Pb3Hg5S7Se (P3m1)

Pb3Hg5S7Se was derived from Cd3Zn5S7Se (P3m1; itself made from ZnS by substitution) by replacing Zn by Hg, then replacing Cd by Pb.

We optimised the atoms and lattice with plane-wave r2SCAN in VASP, keeping the symmetry. We then ran the hybrid HSE06 (VASP) on the result.

Computing times, on virtual CPUs of a shared Intel Xeon server
Method | k-points | One run
r2SCAN (VASP) | 7×7×1 | not given
r2SCAN (GPAW) | 7×7×1 | 8.3 min on 8 CPUs
B3LYP (VASP) | 4×4×1 | not given
HSE06 (VASP) | 4×4×1 | not given
One run is the wall time to compute the 16-atom cell from scratch, at fixed geometry with those k-points, plus any analysis of its bands, orbitals and charges, which differs between methods. Semilocal runs correct the energies, forces and stresses of HSE06 (VASP) for a coarse k-mesh, and a single run's time leaves them out.

An atom moved by 1.0 Å as the cell relaxed, so its bonds may not be those that it was built with. A machine-learned potential finds that this structure, once disturbed, distorts and gains at least 50 meV per atom. Spin-orbit coupling is left out of the properties listed below, though the crystal holds Hg and Pb. The formation energy's elemental references include the S8 molecule. The HSE06 k-mesh is coarse, which can put its gap about 0.1 eV off.

The crystal is trigonal (P3m1). Its primitive cell in POSCAR format:
Pb3Hg5S7Se
1.0
-2.1262 3.6827 0
-2.1262 -3.6827 0
0 0 30.3653
S Hg Se Pb
7 5 1 3
Direct
0.3333 0.6667 0.5648
0 0 0.9984
0.6667 0.3333 0.2214
0.6667 0.3333 0.853
0.6667 0.3333 0.4537
0 0 0.709
0.3333 0.6667 0.1103
0.6667 0.3333 0.1339
0.3333 0.6667 0.0232
0 0 0.2453
0.6667 0.3333 0.3669
0.3333 0.6667 0.4769
0 0 0.3361
0.6667 0.3333 0.7527
0 0 0.897
0 0 0.6079

At 0 K, the machine-learned potential PET-OMat-S finds a vibration that is very soft or unstable.

Band gap (eV): r2SCAN gives 0.16, HSE06 gives 0.62
Formation energy (eV/atom): r2SCAN gives −0.287
Volume per atom (Å³): r2SCAN gives 29.72

The r2SCAN gap is so narrow that the bands may be crossed or inverted. In GPAW, r2SCAN gives a formation energy of −0.328 eV/atom. Local-orbital LDA in the program SIESTA disagrees on the formation energy, giving −0.408 eV/atom.